Tetragonal Cu6PdSn from first principles

Cu6PdSn was built from Ag6InSn (P4/mmm; itself made from Ag3In by substitution) by replacing Ag by Cu, then replacing In by Pd.

We optimised the atoms and lattice with plane-wave PBE in GPAW, keeping the symmetry. For comparison we relaxed it with the machine-learned potential SevenNet-l3i5.

Computing times, on virtual CPUs of a shared server
Method | k-points | One run
PBE (GPAW) | 10×10×5 | 1.8 min on 4 CPUs
SevenNet-l3i5 | n/a | under 1 s on 1 CPU
One run is the wall time to compute the 8-atom cell from scratch, at fixed geometry with those k-points, plus any analysis of its bands, orbitals and charges, which differs between methods.

The density of states is a broadened average over interpolated bands, and can be 20% or more from the value at the Fermi level itself.

The crystal is tetragonal (P4/mmm). Its primitive cell in JSON:
{"lattice_angstrom": [[3.8816, 0.0, 0.0], [0.0, 3.8816, 0.0], [0.0, 0.0, 7.3225]], "species": ["Cu", "Cu", "Cu", "Cu", "Cu", "Cu", "Pd", "Sn"], "fractional": [[0.5, 0.5, 0.0], [0.5, 0.0, 0.2398], [0.0, 0.5, 0.2398], [0.5, 0.5, 0.5], [0.5, 0.0, 0.7602], [0.0, 0.5, 0.7602], [0.0, 0.0, 0.0], [0.0, 0.0, 0.5]]}

Property | PBE | SevenNet-l3i5
Formation energy (eV/atom) | −0.029 | −0.028
Volume per atom (Å³) | 13.79 | 13.57
Bulk modulus (GPa) | n/a | 134
Density of states at E_F (states/eV per atom) | 0.33 | n/a

It has no band gap in PBE.

At 0 K, SevenNet-l3i5 finds no imaginary vibration in a supercell of 32 atoms.